Relaxed structures: Zr4N5

Biaxial strain was applied to Zr4N5 in the (001) plane. Positive strain is tensile. The atoms and the rest of the lattice relaxed, so that the only stress is the imposed one.

Zr4N5 (I4/m), relaxed in PBEsol (VASP):
{"group": "I4/m", "cell": {"a": 7.193, "c": 4.447}, "sites": [["N", "2a", 0, 0, 0], ["N", "8h", 0.1091, 0.3168, 0.5], ["Zr", "8h", 0.1031, 0.2905, 0]]}

Zr4N5 (I4/m), -0.8% biaxial strain in the (001) plane, relaxed in r2SCAN (VASP):
{"group": "I4/m", "cell": {"a": 7.205, "c": 4.487}, "sites": [["N", "2a", 0, 0, 0], ["N", "8h", 0.1093, 0.3175, 0.5], ["Zr", "8h", 0.1035, 0.2906, 0]]}

Zr4N5 (I4/m), -0.8% biaxial strain in the (001) plane, relaxed in PBEsol (VASP):
{"group": "I4/m", "cell": {"a": 7.135, "c": 4.47}, "sites": [["N", "2a", 0, 0, 0], ["N", "8h", 0.1077, 0.3157, 0.5], ["Zr", "8h", 0.1041, 0.2917, 0]]}

Zr4N5 (I4/m), +0.8% biaxial strain in the (001) plane, relaxed in r2SCAN (VASP):
{"group": "I4/m", "cell": {"a": 7.321, "c": 4.433}, "sites": [["N", "2a", 0, 0, 0], ["N", "8h", 0.1126, 0.3197, 0.5], ["Zr", "8h", 0.1009, 0.2875, 0]]}

Zr4N5 (I4/m), +0.8% biaxial strain in the (001) plane, relaxed in PBEsol (VASP):
{"group": "I4/m", "cell": {"a": 7.25, "c": 4.423}, "sites": [["N", "2a", 0, 0, 0], ["N", "8h", 0.1107, 0.318, 0.5], ["Zr", "8h", 0.102, 0.2891, 0]]}

Zr4N5 (I4/m), +1.6% biaxial strain in the (001) plane, relaxed in r2SCAN (VASP):
{"group": "I4/m", "cell": {"a": 7.38, "c": 4.402}, "sites": [["N", "2a", 0, 0, 0], ["N", "8h", 0.1145, 0.3208, 0.5], ["Zr", "8h", 0.0994, 0.2856, 0]]}

Zr4N5 (I4/m), +1.6% biaxial strain in the (001) plane, relaxed in PBEsol (VASP):
{"group": "I4/m", "cell": {"a": 7.308, "c": 4.397}, "sites": [["N", "2a", 0, 0, 0], ["N", "8h", 0.1125, 0.3192, 0.5], ["Zr", "8h", 0.1007, 0.2875, 0]]}

Zr4N5 (I4/m), +1.6% biaxial strain in the (001) plane, other dimensions held, relaxed in r2SCAN (VASP):
{"group": "I4/m", "cell": {"a": 7.38, "c": 4.46}, "sites": [["N", "2a", 0, 0, 0], ["N", "8h", 0.1141, 0.3208, 0.5], ["Zr", "8h", 0.1005, 0.2869, 0]]}

Zr4N5 (I4/m), +1.6% biaxial strain in the (001) plane, other dimensions held, relaxed in PBEsol (VASP):
{"group": "I4/m", "cell": {"a": 7.308, "c": 4.447}, "sites": [["N", "2a", 0, 0, 0], ["N", "8h", 0.1122, 0.3192, 0.5], ["Zr", "8h", 0.1016, 0.2885, 0]]}
